Monoclinic HfZrTiSeS5 from first principles

This crystal was modelled from HfZrTiS6 (Cm; itself made from HfS2 by substitution) by replacing 16.7% of the S by Se in an ordered pattern.

Method
r2SCAN+D3(BJ): meta-GGA DFT (our DFT code), gave the structure
HSE06+D3(BJ): hybrid DFT (our DFT code), relaxed for itself
rVV10: plane-wave DFT (our DFT code), relaxed for itself

Computing times, on virtual CPUs of a shared AMD EPYC server
Method | k-points | One run
r2SCAN+D3(BJ) (our DFT code) | 9×9×4 | 3.4 min on 1 CPU
rVV10 (our DFT code) | 9×9×4 | 2.2 min on 1 CPU
r2SCAN (our DFT code) | 9×9×4 | 1.7 min on 1 CPU
OFR2 (VASP) | 9×9×4 | not given
HSE06+D3(BJ) (our DFT code) | 4×4×2 | 1.7 min on 1 CPU
One run is the wall time to compute the 9-atom cell from scratch, at fixed geometry with those k-points, plus any analysis of its bands, orbitals and charges, which differs between methods. Semilocal runs correct the energies, forces and stresses of HSE06+D3(BJ) (our DFT code) for a coarse k-mesh, and a single run's time leaves them out.

The formation energy's elemental references include the S8 molecule. HSE06+D3(BJ) (our DFT code): In tests on layered crystals, this functional made a layer's own lattice about 1% too small, and put the layers about 3% too close. The HSE06+D3(BJ) k-mesh is coarse, which can put its gap about 0.05 eV off.

Structure
The crystal is monoclinic (Cm). Its primitive cell in extended XYZ format, in Å:
9
Lattice="-3.5933 0 0 1.7966 -1.725 6.4689 0 8.5266 -0.0739" pbc="T T T"
Se 0 2.024 4.047
S 0 2.493 0.32
S -1.797 4.292 5.929
S -1.797 4.811 2.602
S -1.797 -0.242 1.744
S 0 6.972 4.599
Ti 0 4.575 4.264
Zr -1.797 2.331 2.095
Hf -1.797 6.753 6.375

Properties
Band gap (eV): r2SCAN+D3(BJ) gives 0.58, HSE06+D3(BJ) gives 0.91, rVV10 gives 0.33
Formation energy (eV/atom): r2SCAN+D3(BJ) gives −1.718, HSE06+D3(BJ) gives −1.703, rVV10 gives −1.534
Volume per atom (Å³): r2SCAN+D3(BJ) gives 21.97, HSE06+D3(BJ) gives 20.67, rVV10 gives 22.41
Harmonic-mean hole mass (m_e): r2SCAN+D3(BJ) gives 0.31, HSE06+D3(BJ) gives 0.50, rVV10 gives 0.30

In r2SCAN+D3(BJ) the gap is nearly direct; the valence edge is mainly S p and Se p; the conduction edge is mainly Ti d.

Stability
At 0 K, r2SCAN+D3(BJ) finds no imaginary vibration at the zone centre, though rVV10 finds it unstable, with imaginary vibration at the zone centre (down to 63i cm⁻¹).